Relaxed structures: Cd3Ga2O6

In Cd3Ga2O6, every Ga atom was replaced by Al or In. Each began in the structure of Cd3Ga2O6, and the atoms and the lattice relaxed within its symmetry.

Cd3Al2O6 (R3m), relaxed in PBEsol (VASP):
{"group": "R3m", "cell": {"a": 3.226, "c": 45.684}, "sites": [["Al", "3a", 0, 0, 0.8651], ["Al", "3a", 0, 0, 0.9965], ["Cd", "3a", 0, 0, 0.1344], ["Cd", "3a", 0, 0, 0.2625], ["Cd", "3a", 0, 0, 0.7305], ["O", "3a", 0, 0, 0.0873], ["O", "3a", 0, 0, 0.199], ["O", "3a", 0, 0, 0.311], ["O", "3a", 0, 0, 0.6827], ["O", "3a", 0, 0, 0.8242], ["O", "3a", 0, 0, 0.9068]]}

Cd3In2O6 (R3m), relaxed in PBEsol (VASP):
{"group": "R3m", "cell": {"a": 3.56, "c": 45.108}, "sites": [["Cd", "3a", 0, 0, 0.1336], ["Cd", "3a", 0, 0, 0.2616], ["Cd", "3a", 0, 0, 0.735], ["In", "3a", 0, 0, 0.8642], ["In", "3a", 0, 0, 0.9983], ["O", "3a", 0, 0, 0.085], ["O", "3a", 0, 0, 0.1975], ["O", "3a", 0, 0, 0.3102], ["O", "3a", 0, 0, 0.6864], ["O", "3a", 0, 0, 0.8164], ["O", "3a", 0, 0, 0.9119]]}

Cd3Al2O6 (R3m), held on the lattice of Cd3Ga2O6, relaxed in PBEsol (VASP):
{"group": "R3m", "cell": {"a": 3.331, "c": 45.438}, "sites": [["Al", "3a", 0, 0, 0.8651], ["Al", "3a", 0, 0, 0.9965], ["Cd", "3a", 0, 0, 0.1354], ["Cd", "3a", 0, 0, 0.2614], ["Cd", "3a", 0, 0, 0.7315], ["O", "3a", 0, 0, 0.0871], ["O", "3a", 0, 0, 0.1989], ["O", "3a", 0, 0, 0.3109], ["O", "3a", 0, 0, 0.6826], ["O", "3a", 0, 0, 0.8238], ["O", "3a", 0, 0, 0.907]]}
